Relaxed structures: BaPdNiGa

Films of BaPdNiGa with (11-20) faces were cut to different thicknesses. Each has the bulk's composition, and bare surfaces. The in-plane lattice was held at the bulk's, and all atoms relaxed.

BaPdNiGa (R3m), relaxed in PBEsol:
{"group": "R3m", "cell": {"a": 4.284, "c": 16.335}, "sites": [["Ba", "3a", 0, 0, 0.9999], ["Ga", "3a", 0, 0, 0.504], ["Ni", "3a", 0, 0, 0.1876], ["Pd", "3a", 0, 0, 0.8073]]}

The (11-20) surface of BaPdNiGa (R3m), 4.3 Å film, relaxed in r2SCAN:
8
Lattice="7.4565 -0.0433 0 -2.4311 5.5745 0 0 0 15.1421" pbc="T T F"
Ba 2.56 2.765 6.265
Pd 0.251 4.859 6.402
Ni 4.737 0.749 6.624
Ga 6.216 2.682 6.556
Ni -0.207 3.558 8.518
Ga 1.273 5.491 8.587
Pd 5.195 2.05 8.74
Ba -2.384 5.573 8.877

The (11-20) surface of BaPdNiGa (R3m), 4.3 Å film, relaxed in PBEsol:
8
Lattice="7.3567 0.0001 0 -2.3667 5.4922 0 0 0 15.1421" pbc="T T F"
Ba 2.546 2.749 6.327
Pd 0.254 4.813 6.421
Ga 6.154 2.686 6.541
Ni 4.69 0.749 6.62
Ni -0.172 3.495 8.522
Ga 1.292 5.432 8.601
Pd 5.115 2.067 8.721
Ba 0.051 0.003 8.816

The (11-20) surface of BaPdNiGa (R3m), 6.4 Å film, relaxed in r2SCAN:
12
Lattice="7.4565 -0.0433 0 -2.4311 5.5745 0 0 0 17.2842" pbc="T T F"
Ba 2.545 2.752 6.178
Pd 0.271 4.81 6.524
Ni 4.769 0.755 6.648
Ga 6.25 2.689 6.618
Ba 0.007 0.047 8.642
Pd 4.86 2.304 8.642
Ni -0.081 3.397 8.642
Ga 1.383 5.446 8.642
Ni 4.769 0.755 10.636
Ga 6.25 2.689 10.666
Pd 0.271 4.81 10.76
Ba 2.545 2.752 11.107

The (11-20) surface of BaPdNiGa (R3m), 6.4 Å film, relaxed in PBEsol:
12
Lattice="7.3567 0.0001 0 -2.3667 5.4922 0 0 0 17.2842" pbc="T T F"
Ba 2.528 2.726 6.223
Pd 0.288 4.755 6.529
Ni 4.721 0.765 6.647
Ga 6.18 2.696 6.614
Ba 0.007 0.05 8.642
Pd 4.789 2.32 8.642
Ni -0.049 3.345 8.642
Ga 1.393 5.395 8.642
Ni 4.721 0.765 10.637
Ga 6.18 2.696 10.67
Pd 0.288 4.755 10.756
Ba 2.528 2.726 11.062

The (11-20) surface of BaPdNiGa (R3m), 8.6 Å film, relaxed in r2SCAN:
16
Lattice="7.4565 -0.0433 0 -2.4311 5.5745 0 0 0 19.4264" pbc="T T F"
Ba 2.562 2.709 6.118
Pd 0.315 4.766 6.541
Ni 4.768 0.779 6.649
Ga 6.251 2.698 6.592
Ba 7.436 -0.004 8.509
Pd 4.966 2.22 8.708
Ni -0.126 3.44 8.666
Ga 1.357 5.501 8.668
Pd 0.022 5.029 10.718
Ni 4.818 0.631 10.76
Ga -1.156 2.736 10.758
Ba 2.492 2.805 10.917
Ni -0.176 3.588 12.777
Ga 1.307 5.507 12.834
Pd 5.259 1.957 12.885
Ba -2.382 5.518 13.308

The (11-20) surface of BaPdNiGa (R3m), 8.6 Å film, relaxed in PBEsol:
16
Lattice="7.3567 0.0001 0 -2.3667 5.4922 0 0 0 19.4264" pbc="T T F"
Ba 2.544 2.689 6.188
Pd 0.324 4.718 6.549
Ga 6.184 2.701 6.594
Ni 4.721 0.783 6.657
Ba -0.016 0.039 8.518
Pd 4.898 2.234 8.709
Ni -0.092 3.389 8.672
Ga 1.367 5.442 8.673
Pd 0.036 4.98 10.718
Ni 4.77 0.643 10.754
Ga -1.128 2.696 10.754
Ba 2.479 2.785 10.909
Ni -0.141 3.529 12.769
Ga 1.322 5.447 12.832
Pd 5.186 1.972 12.877
Ba -2.317 5.436 13.239
